Computed properties of Ge6SSe2Te3 (C2)

The starting structure is that of GeSe (Fm-3m), with 1/2 of the Se replaced by Te and 1/6 of the Se replaced by S in one ordered arrangement.

How was it computed?
PBE: plane-wave DFT (GPAW), gave the structure
HSE06@PBE: hybrid DFT (GPAW), at the PBE geometry
MACE-MPA-0: machine-learned potential, relaxed for itself

Computing times, on virtual CPUs of a shared server
Method | k-points | One run
PBE (GPAW) | 5×5×4 | 5.1 min on 2 CPUs
GLLB-SC (GPAW) | 5×5×4 | 3.7 min on 2 CPUs
HSE06@PBE (GPAW) | 3×3×2 | 2.6 min on 2 CPUs
MACE-MPA-0 | n/a | under 1 s on 1 CPU
One run is the wall time to compute the 12-atom cell from scratch, at fixed geometry with those k-points, plus any analysis of its bands, orbitals and charges, which differs between methods.

A machine-learned potential finds that this structure, once disturbed, distorts and gains at least 6 meV per atom. Spin-orbit coupling is left out of the properties listed below, though the crystal holds Te. The formation energy's elemental references include the S8 molecule.

Where are the atoms?
The crystal is monoclinic (C2). Its primitive cell in extended XYZ format, in Å:
12
Lattice="-3.9768 -6.2177 0 7.3807 -0.0005 0 -1.1955 2.184 6.6508" pbc="T T T"
S 4.823 -1.401 0
Ge 4.418 -1.435 5.025
Ge 3.38 0.46 1.626
Ge 0.539 -3.692 5.138
Ge 2.966 -3.729 1.704
Ge -0.611 -1.591 1.512
Ge 0.666 0.474 4.947
Se 5.999 0.662 3.325
Se 0.881 -3.558 0
Te -1.662 -3.531 3.325
Te -2.864 -5.609 0
Te 2.187 -1.425 3.325

What does the calculation predict?
Property | PBE | HSE06@PBE | MACE-MPA-0
Band gap (eV) | 0.26 | 0.61 | n/a
Formation energy (eV/atom) | −0.143 | n/a | −0.147
Volume per atom (Å³) | 25.44 | n/a | 25.52

The PBE gap is so narrow that the bands may be crossed or inverted.

What is known of its stability?
At 0 K, MACE-MPA-0 finds it unstable, with imaginary vibration at the zone centre (down to 74i cm⁻¹).